Magnetic moments of HoCr2Fe2Si2 (Pnnm)

The starting structure is that of ErFe4Ge2 (Pnnm), with Er replaced by Ho, the Fe on one of its sites replaced by Cr, and Ge replaced by Si.

Method
VASP relaxed the atoms and the lattice in PBE, with PBE PAW potentials (Si, Cr_pv, Fe_pv, Ho_3), a 520 eV cutoff, Gaussian smearing of 0.1 eV and 4×4×7 k-points along the computed cell's own vectors. The spins are collinear and spin–orbit coupling is left out, so no moment has an orbital part. An atom's moment is the part within a sphere round it, so the atoms' moments needn't add up to the cell's.

Computing times, on virtual CPUs of a shared Intel Xeon server
Method | k-points | Work | Runs | Total CPU time
PBE (VASP) | 4×4×7 | 1 cell of 14 atoms, relaxed | 6 | 8.5 h
A total includes any relaxation, mostly from another method's geometry, and further runs for band edges, spin states, other properties or references, whose cells and meshes can differ.

The 4f electrons of Ho are frozen in the core, as in Ho³⁺, so no computed moment includes theirs. By Hund's rules the free ion has 10 μB, from spin and orbit together, and a crystal's field can lower that. The PBE formation energy is against the pure elements, each relaxed by the same method, and has no fitted corrections. In a test on known compounds, such values lay typically 0.05 eV per atom from measured enthalpies, and over 0.18 in one case of ten. It doesn't show whether the crystal is stable against other compounds.

Structure
The crystal is orthorhombic (Pnnm). Its 14-atom cell in fractional coordinates:
a, b, c = 6.555, 7.554, 3.869 Å; α, β, γ = 90°, 90°, 90°
Si 0.2395 0.1921 0.5
Si 0.7605 0.8079 0.5
Si 0.7395 0.3079 0
Si 0.2605 0.6921 0
Cr 0.8655 0.6069 0
Cr 0.6345 0.1069 0.5
Cr 0.1345 0.3931 0
Cr 0.3655 0.8931 0.5
Fe 0.4328 0.1568 0
Fe 0.0672 0.6568 0.5
Fe 0.5672 0.8432 0
Fe 0.9328 0.3432 0.5
Ho 0.5 0.5 0.5
Ho 0 0 0

Spin moments in μB, without the 4f electrons of Ho, in the same order of atoms:
PBE: 0.00 0.00 0.00 0.00 0.00 0.00 0.00 0.00 0.00 0.00 0.00 0.00 0.00 0.00

Results
Net spin moment of the 14-atom cell, without the 4f electrons of Ho: PBE gives 0.00 μB
Formation energy: PBE gives −0.419 eV/atom
Volume: PBE gives 13.68 Å³ per atom

In PBE the state given has no atom with a moment of 0.1 μB or more, and no gap or one of under 0.1 eV. Its spins started with sizes of 3 μB on Cr and 3 μB on Fe. The crystal was first relaxed from a start with parallel spins, and two other patterns of signs were then tried at that geometry. Both ended with much the same moments as the first. An order that wasn't tried may lie lower. The relaxation kept the symmetry of the atoms and their starting spins. Any distortions of under 0.02 Å were then averaged out.